WMoS3Te (Pmn21)

The starting structure is that of WS2 (P6_3/mmc), with 1/2 of the W replaced by Mo and 1/4 of the S replaced by Te in one ordered arrangement.

Method
The geometry is from PBE+D3(BJ) (VASP, 450 eV cutoff) under symmetry constraints. Single-point runs followed with the hybrid HSE06@PBE (GPAW). Values from the machine-learned potential MACE-MPA-0+D3(BJ) follow a separate relaxation.

Computing times, on virtual CPUs of a shared server
Method | k-points | One run
PBE+D3(BJ) (VASP) | 8×5×2 | not given
GLLB-SC (GPAW) | 8×5×2 | 3.7 min on 4 CPUs
HSE06@PBE (GPAW) | 4×3×1 | 3.1 min on 2 CPUs
MACE-MPA-0+D3(BJ) | n/a | under 1 s on 1 CPU
One run is the wall time to compute the 12-atom cell from scratch, at fixed geometry with those k-points, plus any analysis of its bands, orbitals and charges, which differs between methods.

The HSE06@PBE k-mesh misses a band edge, which was reached by a step of 0.24 eV along the PBE+D3(BJ) bands. Spin-orbit coupling is left out of the properties listed below, though the crystal holds Te and W. The formation energy's elemental references include the S8 molecule.

Properties
Band gap (eV): PBE+D3(BJ) gives 0.64, HSE06@PBE gives 1.08
Formation energy (eV/atom): PBE+D3(BJ) gives −0.753, MACE-MPA-0+D3(BJ) gives −0.728
Volume per atom (Å³): PBE+D3(BJ) gives 19.11, MACE-MPA-0+D3(BJ) gives 19.67
Bulk modulus (GPa): MACE-MPA-0+D3(BJ) gives 53

In PBE+D3(BJ) the gap is indirect; the valence edge is mainly Mo d and W d.

Stability
At 0 K, MACE-MPA-0+D3(BJ) finds no imaginary vibration in a supercell of 24 atoms.

Structure
The crystal is orthorhombic (Pmn21). Its primitive cell in POSCAR format:
WMoS3Te
1.0
3.2403 0 0
0 5.5661 0
0 0 12.7167
S Mo Te W
6 2 2 2
Direct
0 0.0801 0.6336
0.5 0.9199 0.1336
0 0.0757 0.8788
0.5 0.9243 0.3788
0.5 0.5816 0.8733
0 0.4184 0.3733
0 0.0802 0.255
0.5 0.9198 0.755
0.5 0.5806 0.6027
0 0.4194 0.1027
0.5 0.5947 0.2567
0 0.4053 0.7567